Relaxed structures: Mn2ZnC

The outermost plane of Mn on both faces of a (11-20) film of Mn2ZnC was replaced by Cr, Fe or Cu. The film has 24 atoms in its cell. They relaxed, at the in-plane lattice that an earlier step gave it.

A (11-20) film of Mn2ZnC, about 8 Å thick (on the ordered crystal's own axes), spin-polarized, relaxed in PBEsol:
24
Lattice="6.4595 0 0 -1.2131 4.6942 0 0 0 19.9981" pbc="T T F"
C -0.012 4.151 6.477
Mn 1.92 1.154 6.597
Mn 5.762 2.438 6.612
Zn 4.262 0.333 6.806
Mn 0.027 0.006 7.864
C 0.611 1.811 7.853
Zn 3.6 2.695 7.934
Mn 1.191 3.622 7.864
Mn 1.801 1.287 9.298
Mn -0.595 2.332 9.302
C 0.006 4.157 9.287
Zn 4.232 0.27 9.39
Zn 3.626 2.617 10.608
C 0.613 1.81 10.711
Mn 1.194 3.634 10.7
Mn -1.201 4.679 10.696
Zn 4.207 0.348 12.064
Mn 1.798 1.275 12.134
Mn -0.58 2.353 12.134
C 0.004 4.158 12.145
Zn 3.655 2.68 13.192
Mn 6.369 0.091 13.386
Mn 1.313 3.501 13.401
C 0.594 1.804 13.521

A (11-20) film of Mn2ZnC, about 8 Å thick (on the ordered crystal's own axes), with Cr for the outermost Mn, spin-polarized, relaxed in PBEsol:
24
Lattice="6.4595 0 0 -1.2131 4.6942 0 0 0 20.0437" pbc="T T F"
C -0.015 4.155 6.444
Cr 1.935 1.16 6.607
Cr 5.723 2.452 6.646
Zn 4.29 0.252 6.8
Mn 0.062 0.002 7.913
C 0.605 1.817 7.862
Mn 1.159 3.636 7.9
Zn 3.591 2.697 8.019
Mn 1.803 1.293 9.321
Mn -0.597 2.338 9.331
C 0.013 4.163 9.326
Zn 4.235 0.29 9.384
C 0.62 1.816 10.718
Zn 3.628 2.637 10.66
Mn 1.196 3.64 10.722
Mn -1.203 4.686 10.713
Zn 4.197 0.35 12.025
Mn 1.766 1.289 12.143
Mn -0.545 2.349 12.131
C -0.002 4.164 12.182
Zn 3.684 2.599 13.244
Cr 6.33 0.105 13.398
Cr 1.329 3.507 13.436
C 0.592 1.808 13.6

A (11-20) film of Mn2ZnC, about 8 Å thick (on the ordered crystal's own axes), with Fe for the outermost Mn, spin-polarized, relaxed in PBEsol:
24
Lattice="6.4595 0 0 -1.2131 4.6942 0 0 0 20.0437" pbc="T T F"
C 0.006 4.132 6.462
Fe 1.874 1.099 6.702
Fe 5.79 2.471 6.745
Zn 4.243 0.429 6.847
C 0.635 1.802 7.874
Zn 3.573 2.71 7.876
Mn 1.195 3.639 7.891
Mn -1.197 4.672 7.871
Mn 1.817 1.276 9.319
Mn -0.593 2.323 9.313
C 0 4.147 9.315
Zn 4.249 0.249 9.44
Zn 3.642 2.596 10.604
C 0.606 1.8 10.729
Mn 1.21 3.623 10.725
Mn -1.2 4.67 10.731
Zn 4.179 0.363 12.168
Mn 1.802 1.292 12.153
Mn -0.591 2.325 12.173
C 0.029 4.149 12.169
Zn 3.637 2.776 13.197
Fe 6.397 0.124 13.298
Fe 1.268 3.446 13.342
C 0.613 1.785 13.581

A (11-20) film of Mn2ZnC, about 8 Å thick (on the ordered crystal's own axes), with Cu for the outermost Mn, spin-polarized, relaxed in PBEsol:
24
Lattice="6.4595 0 0 -1.2131 4.6942 0 0 0 20.0437" pbc="T T F"
C 0.004 4.138 6.542
Cu 2.021 1.215 6.706
Cu 5.688 2.357 6.663
Zn 4.268 0.353 6.793
Mn 0.085 0.036 7.793
Mn 1.139 3.577 7.844
C 0.609 1.806 7.953
Zn 3.593 2.73 7.952
C -0.011 4.152 9.283
Zn 4.22 0.283 9.403
Mn 1.807 1.268 9.359
Mn 5.84 2.34 9.357
Zn 3.614 2.63 10.641
Mn 1.2 3.615 10.685
Mn 5.234 4.687 10.686
C 0.596 1.805 10.76
Zn 4.2 0.383 12.092
C 0.003 4.153 12.091
Mn 1.746 1.23 12.2
Mn -0.521 2.383 12.25
Zn 3.661 2.7 13.25
Cu 1.414 3.562 13.337
Cu 6.294 0.01 13.38
C 0.611 1.791 13.502
